Relaxed structures: WMoS2Te2

In WMoS2Te2, one W atom in 4 was replaced by Cr, Sb or Bi. All runs used one cell of 24 atoms, in which the atoms and the lattice relaxed.

Cr substituting for W in WMoS2Te2 (P-6m2), 1 in 4, spin-polarized, relaxed in rev-vdW-DF2 (VASP):
{"group": "P-6m2", "cell": {"a": 6.655, "c": 13.222}, "sites": [["Cr", "1c", "1/3", "2/3", 0], ["Mo", "1b", 0, 0, 0.5], ["Mo", "3k", 0.5003, 0.0005, 0.5], ["S", "2g", 0, 0, 0.1151], ["S", "6n", 0.0085, 0.5043, 0.112], ["Te", "2h", "1/3", "2/3", 0.3564], ["Te", "6n", 0.3334, 0.1667, 0.3559], ["W", "3j", 0.3335, 0.1667, 0]]}

Sb substituting for W in WMoS2Te2 (P-6m2), 1 in 4, relaxed in rev-vdW-DF2 (VASP):
{"group": "P-6m2", "cell": {"a": 6.862, "c": 13.06}, "sites": [["Mo", "1b", 0, 0, 0.5], ["Mo", "3k", 0.0014, 0.5007, 0.5], ["S", "2g", 0, 0, 0.1126], ["S", "6n", 0.5132, 0.0264, 0.118], ["Sb", "1c", "1/3", "2/3", 0], ["Te", "2h", "1/3", "2/3", 0.3567], ["Te", "6n", 0.3332, 0.1666, 0.3577], ["W", "3j", 0.3409, 0.1704, 0]]}

Bi substituting for W in WMoS2Te2 (P-6m2), 1 in 4, relaxed in rev-vdW-DF2 (VASP):
{"group": "P-6m2", "cell": {"a": 6.911, "c": 13.027}, "sites": [["Bi", "1c", "1/3", "2/3", 0], ["Mo", "1b", 0, 0, 0.5], ["Mo", "3k", 0.0014, 0.5007, 0.5], ["S", "2g", 0, 0, 0.1122], ["S", "6n", 0.5178, 0.0355, 0.1201], ["Te", "2h", "1/3", "2/3", 0.3572], ["Te", "6n", 0.3331, 0.1666, 0.3583], ["W", "3j", 0.3437, 0.1718, 0]]}
